Relaxed structures: Ga2PSb

The amount of Ge in Ga2PSb was varied, by putting it in place of one Ga atom (site 4 of 5) in cells of 32 and 16 atoms. In each cell the atoms and the lattice relaxed.

Ga2PSb (P-4m2), relaxed in PBEsol (VASP):
{"group": "P-4m2", "cell": {"a": 4.088, "c": 23.041}, "sites": [["Ga", "1b", 0.5, 0.5, 0], ["Ga", "1c", 0.5, 0.5, 0.5], ["Ga", "2e", 0, 0, 0.1109], ["Ga", "2e", 0, 0, 0.3612], ["Ga", "2f", 0.5, 0.5, 0.2224], ["P", "2g", 0, 0.5, 0.0555], ["P", "2g", 0, 0.5, 0.8334], ["Sb", "2g", 0, 0.5, 0.292], ["Sb", "2g", 0, 0.5, 0.5694]]}

Ga2PSb (P-4m2), relaxed in rev-vdW-DF2 (Quantum ESPRESSO):
{"group": "P-4m2", "cell": {"a": 4.118, "c": 23.226}, "sites": [["Ga", "1b", 0.5, 0.5, 0], ["Ga", "1c", 0.5, 0.5, 0.5], ["Ga", "2e", 0, 0, 0.1111], ["Ga", "2e", 0, 0, 0.3613], ["Ga", "2f", 0.5, 0.5, 0.2229], ["P", "2g", 0, 0.5, 0.0556], ["P", "2g", 0, 0.5, 0.833], ["Sb", "2g", 0, 0.5, 0.2923], ["Sb", "2g", 0, 0.5, 0.5693]]}

Ge substituting for Ga (site 4 of 5) in Ga2PSb (P-4m2), 6.25% Ge, relaxed in PBEsol (VASP):
{"group": "I-42m", "cell": {"a": 5.819, "c": 45.593}, "sites": [["Ga", "2b", 0, 0, 0.5], ["Ga", "4e", 0, 0, 0.1101], ["Ga", "4e", 0, 0, 0.2499], ["Ga", "4e", 0, 0, 0.3895], ["Ga", "8h", 0, 0.5, 0.0547], ["Ga", "8h", 0, 0.5, 0.1801], ["Ge", "2a", 0, 0, 0], ["P", "8i", 0.2489, 0.2489, 0.5824], ["P", "8i", 0.249, 0.249, 0.4729], ["Sb", "8i", 0.2495, 0.2495, 0.8547], ["Sb", "8i", 0.2496, 0.2496, 0.715]]}

Ge substituting for Ga (site 4 of 5) in Ga2PSb (P-4m2), 12.5% Ge, relaxed in PBEsol (VASP):
16
Lattice="4.1543 0 0 0 4.1543 0 0 0 22.3851" pbc="T T T"
P 0 0 0.539
Ge 0 2.077 1.711
P 2.077 2.077 2.883
Ga 2.077 0 4.097
P 0 0 5.322
Ga 0 2.077 6.583
Sb 2.077 2.077 8.164
Ga 2.077 0 9.74
Sb 0 0 11.322
Ga 0 2.077 12.903
Sb 2.077 2.077 14.485
Ga 2.077 0 16.066
Sb 0 0 17.643
Ga 0 2.077 19.223
P 2.077 2.077 20.484
Ga 2.077 0 21.71

Ge substituting for Ga (site 4 of 5) in Ga2PSb (P-4m2), 12.5% Ge, relaxed in rev-vdW-DF2 (Quantum ESPRESSO):
16
Lattice="4.1825 0 0 0 4.1825 0 0 0 22.6168" pbc="T T T"
P 0 0 0.541
Ge 0 2.091 1.729
P 2.091 2.091 2.916
Ga 2.091 0 4.154
P 0 0 5.396
Ga 0 2.091 6.676
Sb 2.091 2.091 8.265
Ga 2.091 0 9.852
Sb 0 0 11.444
Ga 0 2.091 13.037
Sb 2.091 2.091 14.629
Ga 2.091 0 16.222
Sb 0 0 17.809
Ga 0 2.091 19.398
P 2.091 2.091 20.678
Ga 2.091 0 21.92
